Relaxed structures: Ga3P2As

Films of Ga3P2As with (110) faces were cut to different thicknesses. Each has the bulk's composition, and bare surfaces. Indices refer to the conventional cell of the ordered crystal (Cmc21). On the hexagonal axes of the simpler crystal in which P and As aren't told apart, (110) is of the type {21-30}. The in-plane lattice was held at the bulk's, and all atoms relaxed.

The (110) surface of Ga3P2As (Cmc21), 3.8 Å film, relaxed in PBEsol (VASP):
12
Lattice="6.3971 0 0 0 10.2708 0 0 0 15.9493" pbc="T T F"
P 0.912 8.355 6.472
P 4.12 6.332 6.757
As 0.987 1.902 7.207
Ga 3.054 8.295 7.321
Ga 6.258 6.634 7.581
Ga 6.278 10.081 7.575
Ga 3.079 1.659 8.374
Ga 3.059 5.106 8.369
Ga 6.253 3.445 8.629
As 4.186 9.838 8.743
P 0.922 5.409 9.192
P 4.111 3.385 9.478

The (110) surface of Ga3P2As (Cmc21), 7.6 Å film, relaxed in PBEsol (VASP):
24
Lattice="6.3971 0 0 0 10.2708 0 0 0 19.7644" pbc="T T F"
P 0.818 8.473 6.326
P 4.038 6.107 6.824
Ga 2.973 8.131 7.021
Ga 6.206 6.683 7.345
As 0.773 1.936 7.403
Ga 0.22 9.917 8.101
Ga 2.982 1.752 8.232
As 4.124 9.901 8.205
P 0.871 5.506 9.047
Ga 3.268 5.533 8.976
Ga 0.068 3.285 9.312
P 4.083 3.354 9.493
P 0.885 9.121 10.272
Ga 3.267 9.19 10.452
P 4.07 6.969 10.718
Ga 0.069 6.942 10.789
Ga 6.18 0.453 11.533
As 0.925 2.574 11.559
Ga 3.419 2.558 11.663
As 3.971 0.268 12.362
Ga 3.008 5.792 12.42
Ga 6.171 4.344 12.744
P 0.84 6.368 12.941
P 4.017 4.002 13.439

The (110) surface of Ga3P2As (Cmc21), 11.4 Å film, relaxed in PBEsol (VASP):
36
Lattice="6.3971 0 0 0 10.2708 0 0 0 23.5794" pbc="T T F"
P 0.789 8.478 6.343
P 4.017 6.101 6.847
Ga 2.948 8.123 7
As 0.736 1.936 7.4
Ga 6.183 6.685 7.358
Ga 0.201 9.921 8.128
Ga 2.942 1.748 8.223
As 4.106 9.907 8.16
Ga 3.233 5.531 8.995
P 0.844 5.491 9.056
Ga 0.036 3.271 9.318
P 4.057 3.359 9.47
P 0.86 9.131 10.28
Ga 3.227 9.103 10.347
P 4.053 6.931 10.731
Ga 0.04 6.958 10.747
As 0.86 2.58 11.526
Ga 3.306 2.64 11.604
Ga 0.108 0.299 11.976
As 4.058 0.359 12.053
P 0.854 6.279 12.848
Ga 3.238 6.252 12.833
Ga 0.029 4.107 13.232
P 4.059 4.079 13.3
P 0.858 9.851 14.109
Ga 3.235 9.939 14.261
P 4.043 7.719 14.524
Ga 0.035 7.679 14.584
Ga 6.14 1.191 15.356
As 0.907 3.303 15.42
Ga 3.4 3.289 15.451
As 3.934 1.004 16.179
Ga 2.985 6.525 16.221
Ga 6.147 5.087 16.579
P 0.818 7.109 16.733
P 3.987 4.733 17.237
